Relaxed structures: YLuGe2O7

One point defect at a time was put into YLuGe2O7: O vacancy (site 2 of 4); Ge vacancy; H interstitial. The perfect cell has 33 atoms. Its lattice was held, and the atoms relaxed.

YLuGe2O7 (C2), relaxed in PBEsol:
{"group": "C2", "cell": {"a": 6.908, "b": 9.039, "c": 4.944, "beta": 102.08}, "sites": [["Ge", "4c", 0.2291, 0.0007, 0.4099], ["Lu", "2a", 0, 0.3131, 0], ["O", "2b", 0, 0.9622, 0.5], ["O", "4c", 0.0994, 0.5063, 0.2735], ["O", "4c", 0.2284, 0.1623, 0.2128], ["O", "4c", 0.2498, 0.8424, 0.21], ["Y", "2a", 0, 0.7012, 0]]}

A neutral O vacancy (site 2 of 4) in YLuGe2O7 (C2), 33-atom cell, relaxed in PBEsol:
32
Lattice="-5.9033 0 -4.7969 -4.458 -4.5196 4.8623 -4.458 4.5196 4.8623" pbc="T T T"
Ge -4.691 -0.161 -2.748
O -6.39 -0.525 -2.416
Ge -8.031 -0.129 -1.925
O -3.878 -0.24 -1.187
O -8.149 1.368 -1.006
O -8.471 -1.515 -0.928
Y -10.196 1.758 0.013
Lu -6.814 2.814 0.016
Y -7.045 -2.841 0.122
O -8.769 3.015 1.041
O -5.426 1.48 1.054
O -9.068 -3.153 1.214
O -5.705 -1.387 1.15
O -3.031 -0.089 1.36
O -9.882 0.012 1.373
Ge -5.795 0.098 2.079
O -7.393 0.456 2.715
Ge -9.096 0.071 2.945
O -11.92 -0.005 3.511
O -4.822 0.005 3.537
O -9.297 -1.435 3.833
O -5.842 -3.123 3.854
O -9.533 1.462 3.923
Y -7.843 -2.873 4.826
Lu -4.513 -1.769 4.879
Lu -8.196 2.601 5.194
O -6.292 1.594 5.691
O -6.527 -1.346 5.829
O -10.961 -0.047 6.274
Ge -6.724 0.177 6.702
O -8.417 0.749 6.782
Ge -9.83 -0.117 7.742

A neutral Ge vacancy in YLuGe2O7 (C2), 33-atom cell, spin-polarized, relaxed in PBEsol:
32
Lattice="-5.9033 0 -4.7969 -4.458 -4.5196 4.8623 -4.458 4.5196 4.8623" pbc="T T T"
Ge -4.735 0.061 -2.774
O -6.47 -0.181 -2.671
Ge -8.077 0.056 -1.967
O -3.974 0.116 -1.211
O -8.274 -1.377 -0.961
O -8.289 1.506 -1
Y -6.859 -2.743 0.069
Lu -10.189 -1.636 0.111
Y -10.325 1.871 0.083
Lu -6.916 2.803 0.057
O -8.842 -3.021 1.137
O -5.45 -1.435 1.136
O -5.671 1.369 1.05
O -8.782 3.152 1.137
O -3.112 0.08 1.349
O -9.809 0.118 1.372
Ge -5.748 -0.007 2.131
O -7.34 -0.309 2.844
Ge -9.056 0.018 2.95
O -12.044 0.053 3.584
O -4.739 0.059 3.572
O -9.552 -1.453 3.78
O -6.145 2.646 3.804
O -9.344 1.488 3.868
O -5.98 -2.641 4.05
Lu -7.963 2.888 4.882
Y -8.017 -2.579 5.021
O -6.548 1.472 5.91
O -6.174 -1.562 6.025
O -10.605 -0.03 6.094
O -8.474 -0.738 6.554
Ge -6.834 -0.054 6.772

A neutral H interstitial in YLuGe2O7 (C2), 33-atom cell, relaxed in PBEsol:
34
Lattice="-5.9033 0 -4.7969 -4.458 -4.5196 4.8623 -4.458 4.5196 4.8623" pbc="T T T"
Ge -4.718 0.154 -2.762
O -6.349 0.223 -2.122
Ge -8.101 0.145 -1.942
O -3.767 0.122 -1.28
O -8.326 -1.361 -1.039
O -8.431 1.568 -0.956
Y -6.869 -2.681 -0.004
Lu -7.066 2.877 0.04
Lu -10.21 -1.67 0.102
Y -10.375 1.803 0.166
O -5.435 -1.309 1.002
O -8.841 -2.934 1.137
O -9.012 3.231 1.108
O -2.978 0.191 1.278
O -9.764 0.057 1.443
O -6.152 1.517 1.609
Ge -5.889 -0.17 2.258
H -6.074 2.109 2.463
O -7.395 -0.761 3.033
Ge -9.104 -0.093 3.077
O -11.842 0.086 3.575
O -4.778 0.05 3.593
O -5.96 3.017 3.713
O -5.622 -3.059 3.804
O -9.234 1.465 3.936
O -9.567 -1.544 4.03
Y -7.692 -2.55 4.718
Lu -7.906 2.925 4.909
O -6.216 -1.424 5.905
O -6.533 1.519 5.917
O -11.004 0.076 6.208
Ge -6.742 0.002 6.807
O -8.437 -0.492 6.976
Ge -10.009 0.007 7.663
